Computed properties of CuZnGe (F-43m)

CuZnGe was built from AuZnGe (F-43m) by replacing Au by Cu.

We optimised the atoms and lattice with plane-wave r2SCAN, keeping the symmetry. For comparison we relaxed it with the hybrid HSE06 and PBEsol.

Computing times, on virtual CPUs of a shared AMD EPYC server
Method | k-points | One run
r2SCAN | 11×11×11 | 23 s on 1 CPU
PBEsol | 11×11×11 | 17 s on 1 CPU
r2SCAN+SOC | 11×11×11 | 40 s on 1 CPU
HSE06 | 9×9×9 | 65 s on 2 CPUs
One run is the wall time to compute the 3-atom cell from scratch, at fixed geometry with those k-points, plus any analysis of its bands, orbitals and charges, which differs between methods.

The plasma energy is the unscreened one, from the bands' slopes on the Fermi surface, which was sampled on a fine grid of its own, and not on the k-mesh. It is not the plasmon's energy, which is shifted by transitions between bands. Among metals that have been measured, Drude fits to optical data mostly come within 10% of such values for simple and noble metals. They are up to about 40% lower for transition metals and their compounds, and lower still for strongly correlated ones. The resistivity is only the part that phonons cause in a perfect, ordered crystal, by the Boltzmann equation with harmonic phonons and no thermal expansion. In tests, half of 74 compounds measured 1.1 to 2 times r2SCAN's value, or 1.2 to 2.1 times PBEsol's, in part from their defects. A quarter measured more, carbides often several times as much, and a few about a third less than was computed. HSE06 tends to make a metal's bands too wide and its moments too large, so a GGA is often nearer to measurement.

The crystal is cubic (F-43m). Its primitive cell in POSCAR format:
CuZnGe
1.0
0 2.8566 2.8566
2.8566 0 2.8566
2.8566 2.8566 0
Zn Ge Cu
1 1 1
Direct
0.75 0.75 0.75
0.25 0.25 0.25
0 0 0

At 0 K, r2SCAN finds no imaginary vibration in a supercell of 192 atoms. In r2SCAN it is unstable against its elements.

Property | r2SCAN | HSE06 | PBEsol
Formation energy (eV/atom) | 0.028 | 0.044 | 0.001
Volume per atom (Å³) | 15.54 | 15.96 | 15.38
Resistivity from phonons at 300 K (mean over directions), in μΩ cm | 8.0 | n/a | 7.7
Drude plasma energy (mean over directions), in eV | 8.12 | n/a | 8.14

It has no band gap in r2SCAN. It has none in HSE06 either.